Crystal record: MgTaPt2 (Fm-3m)

This crystal was modelled from MgTaIr2 (Fm-3m) by replacing Ir by Ru, then replacing Ru by Pt.

The geometry is from PBEsol (VASP, 450 eV cutoff) under symmetry constraints. Values from the hybrid HSE06 (VASP), the machine-learned potential MACE-MPA-0 and r2SCAN (VASP) follow a separate relaxation.

Computing times, on virtual CPUs of a shared Intel Xeon server
Method | k-points | One run
PBEsol (VASP) | 10×10×10 | 19 s on 1 CPU
r2SCAN+SOC (VASP) | 10×10×10 | 4.9 min on 2 CPUs
r2SCAN (VASP) | 10×10×10 | 2 min on 1 CPU
HSEsol (VASP) | 8×8×8 | 4.4 min on 8 CPUs
HSE06 (VASP) | 8×8×8 | 3 min on 16 CPUs
RPA@r2SCAN (VASP) | n/a | 46 min on 16 CPUs
MACE-MPA-0 | n/a | under 1 s on 1 CPU
One run is the wall time to compute the 4-atom cell from scratch, at fixed geometry with those k-points, plus any analysis of its bands, orbitals and charges, which differs between methods. HSEsol (VASP) takes its exact exchange from every second k-point along each axis. HSE06 (VASP) takes its exact exchange from every second k-point along each axis. The RPA's time for a cell covers about twenty starts of its program, on the primitive cell and several k-meshes, which count as one run.

A machine-learned potential finds that this structure, once disturbed, distorts and gains at least 28 meV per atom. PBEsol: This metal's shear constants change too much with the k-mesh or smearing to give. The Fermi velocity is from interpolated bands, which at times puts it 10 to 20% too low. HSE06 tends to make a metal's bands too wide and its moments too large, so a GGA is often nearer to measurement. The density of states is a broadened average over interpolated bands, and can be 20% or more from the value at the Fermi level itself.

The crystal is cubic, Fm-3m (No. 225), with a = 6.363 Å. Its sites are Mg 4a (0, 0, 0); Ta 4b (0, 0, 1/2); Pt 8c (1/4, 1/4, 1/4).

Property | PBEsol | HSE06 | MACE-MPA-0 | r2SCAN
Formation energy (eV/atom) | −0.598 | −0.724 | −0.622 | −0.672
Volume per atom (Å³) | 16.10 | 16.24 | 16.74 | 16.32
Bulk modulus (GPa) | 202 | n/a | n/a | n/a
Density of states at E_F (states/eV per atom) | 0.71 | 0.52 | n/a | 0.65
Highest phonon at Γ (cm⁻¹) | 288 | n/a | 260 | 281
Mean Fermi velocity (10⁵ m/s) | 4.9 | 6.3 | n/a | 5.2

It has no band gap in PBEsol, and the states at the Fermi level are mainly Pt d and Ta d. It has none in HSEsol or HSE06 either.

At 0 K, PBEsol finds no imaginary vibration at the zone centre, though r2SCAN finds it unstable against strain. The RPA's numerical error is about 5 meV per atom in a crystal with a clear gap and 15 in one without, or at times three times that, so it doesn't resolve smaller differences. In RPA@r2SCAN (VASP), at the PBEsol geometry and so with some strain energy, this crystal's formation energy from the elements is −0.612 eV/atom.